Relaxed structures: WVS4

One point defect at a time was put into a sheet of WVS4: S vacancy (next to 2 V and 1 W); V vacancy. The perfect cell has 36 atoms. Its lattice was held, and the atoms relaxed.

A sheet of WVS4, relaxed in PBEsol:
36
Lattice="5.4557 -9.4283 0 5.4557 9.4283 0 0 0 16.0552" pbc="T T F"
S 6.336 -7.857 6.503
S 3.684 -6.286 6.527
S 6.336 -4.714 6.503
S 3.684 -3.143 6.527
S 6.336 -1.571 6.503
S 3.684 0 6.527
S 9.139 0 6.527
S 6.336 1.571 6.503
S 3.684 3.143 6.527
S 6.336 4.714 6.503
S 3.684 6.286 6.527
S 6.336 7.857 6.503
V 4.535 -4.714 8.026
W 1.84 -3.143 8.026
W 7.296 -3.143 8.026
V 4.535 -1.571 8.026
V 9.99 -1.571 8.026
W 1.84 0 8.026
W 7.296 0 8.026
V 4.535 1.571 8.026
V 9.99 1.571 8.026
W 1.84 3.143 8.026
W 7.296 3.143 8.026
V 4.535 4.714 8.026
S 6.336 -7.857 9.548
S 3.684 -6.286 9.524
S 6.336 -4.714 9.548
S 3.684 -3.143 9.524
S 6.336 -1.571 9.548
S 3.684 0 9.524
S 9.139 0 9.524
S 6.336 1.571 9.548
S 3.684 3.143 9.524
S 6.336 4.714 9.548
S 3.684 6.286 9.524
S 6.336 7.857 9.548

A neutral S vacancy (next to 2 V and 1 W) in a sheet of WVS4, 36-atom cell, relaxed in PBEsol:
35
Lattice="5.4557 -9.4283 0 5.4557 9.4283 0 0 0 16.0552" pbc="T T F"
S 6.377 -1.609 6.44
S 6.377 1.609 6.44
S 6.289 -7.859 6.475
S 3.681 -6.291 6.535
S 6.348 -4.744 6.502
S 3.703 -3.207 6.467
S 9.109 0 6.533
S 3.703 3.207 6.467
S 6.348 4.744 6.502
S 3.681 6.291 6.535
S 6.289 7.859 6.475
S 3.726 0 6.998
V 4.551 -4.722 8.027
W 7.285 -3.155 8.025
W 1.861 -3.104 8.008
V 4.638 -1.765 7.962
V 9.969 -1.567 8.037
W 1.688 0 8
W 7.243 0 8.004
V 9.969 1.567 8.037
V 4.638 1.765 7.962
W 1.861 3.104 8.008
W 7.285 3.155 8.025
V 4.551 4.722 8.027
S 3.672 -6.282 9.522
S 6.348 -4.752 9.537
S 3.691 -3.136 9.526
S 6.313 -1.574 9.545
S 9.086 0 9.514
S 6.313 1.574 9.545
S 3.691 3.136 9.526
S 6.348 4.752 9.537
S 3.672 6.282 9.522
S 6.343 -7.863 9.557
S 6.343 7.863 9.557

A neutral V vacancy in a sheet of WVS4, 36-atom cell, spin-polarized, relaxed in PBEsol:
35
Lattice="5.4557 -9.4283 0 5.4557 9.4283 0 0 0 16.0552" pbc="T T F"
S 3.691 -6.294 6.516
S 6.332 -4.693 6.493
S 3.671 -3.16 6.509
S 6.324 -1.55 6.506
S 3.675 -0.043 6.548
S 9.146 0.008 6.516
S 0.921 1.571 6.513
S 6.364 1.571 6.501
S 3.675 3.185 6.548
S 6.324 4.693 6.506
S 3.671 6.302 6.509
S 6.332 7.836 6.493
V 4.546 -7.857 8.026
V 4.524 -4.715 8.026
W 1.842 -3.152 8.026
W 7.298 -3.134 8.026
V 4.52 -1.593 8.026
V 9.98 -1.57 8.026
W 1.842 -0.042 8.026
W 7.304 0.014 8.026
W 7.304 3.129 8.026
W 1.842 3.185 8.026
V 4.52 4.736 8.026
S 3.691 -6.294 9.535
S 3.671 -3.16 9.542
S 6.324 -1.55 9.545
S 3.675 -0.043 9.503
S 9.146 0.008 9.535
S 0.921 1.571 9.538
S 3.675 3.185 9.503
S 6.324 4.693 9.545
S 3.671 6.302 9.542
S 6.332 -4.693 9.558
S 6.364 1.571 9.55
S 6.332 7.836 9.558
